Relaxed structures: SnReS4

Hydrostatic pressure was applied to SnReS4. The atoms and the lattice relaxed at each pressure.

SnReS4 (C2/m), spin-polarized, unstable to distortion according to a learned potential, relaxed in rVV10:
{"group": "C2/m", "cell": {"a": 12.592, "b": 3.578, "c": 6.579, "beta": 119.87}, "sites": [["Re", "2d", 0, 0.5, 0.5], ["S", "4i", 0.1251, 0, 0.7708], ["S", "4i", 0.1285, 0.5, 0.3324], ["Sn", "2a", 0, 0, 0]]}

SnReS4 (C2/m), at 2 GPa, spin-polarized, relaxed in r2SCAN+rVV10 (doubtful: the run may have ended in a false, metastable or unconverged electronic or spin state):
{"group": "C2/m", "cell": {"a": 12.374, "b": 3.381, "c": 6.432, "beta": 118.92}, "sites": [["Re", "2d", 0, 0.5, 0.5], ["S", "4i", 0.1279, 0, 0.7793], ["S", "4i", 0.1288, 0.5, 0.3248], ["Sn", "2a", 0, 0, 0]]}

SnReS4 (C2/m), at 2 GPa, spin-polarized, relaxed in rVV10:
{"group": "C2/m", "cell": {"a": 12.305, "b": 3.423, "c": 6.615, "beta": 119.52}, "sites": [["Re", "2d", 0, 0.5, 0.5], ["S", "4i", 0.1308, 0, 0.7793], ["S", "4i", 0.1325, 0.5, 0.3357], ["Sn", "2a", 0, 0, 0]]}

SnReS4 (C2/m), at 4 GPa, spin-polarized, relaxed in r2SCAN+rVV10:
{"group": "C2/m", "cell": {"a": 12.099, "b": 3.358, "c": 6.415, "beta": 119.52}, "sites": [["Re", "2d", 0, 0.5, 0.5], ["S", "4i", 0.1315, 0, 0.7833], ["S", "4i", 0.1322, 0.5, 0.3284], ["Sn", "2a", 0, 0, 0]]}

SnReS4 (C2/m), at 4 GPa, spin-polarized, relaxed in rVV10:
{"group": "C2/m", "cell": {"a": 12.087, "b": 3.396, "c": 6.589, "beta": 119.98}, "sites": [["Re", "2d", 0, 0.5, 0.5], ["S", "4i", 0.1338, 0, 0.783], ["S", "4i", 0.1353, 0.5, 0.3378], ["Sn", "2a", 0, 0, 0]]}

SnReS4 (C2/m), at 6 GPa, spin-polarized, relaxed in r2SCAN+rVV10:
{"group": "C2/m", "cell": {"a": 11.875, "b": 3.313, "c": 6.416, "beta": 119.89}, "sites": [["Re", "2d", 0, 0.5, 0.5], ["S", "4i", 0.1343, 0, 0.7868], ["S", "4i", 0.1355, 0.5, 0.3336], ["Sn", "2a", 0, 0, 0]]}

SnReS4 (C2/m), at 6 GPa, spin-polarized, relaxed in rVV10:
{"group": "C2/m", "cell": {"a": 11.915, "b": 3.371, "c": 6.565, "beta": 120.3}, "sites": [["Re", "2d", 0, 0.5, 0.5], ["S", "4i", 0.1362, 0, 0.786], ["S", "4i", 0.1375, 0.5, 0.3394], ["Sn", "2a", 0, 0, 0]]}
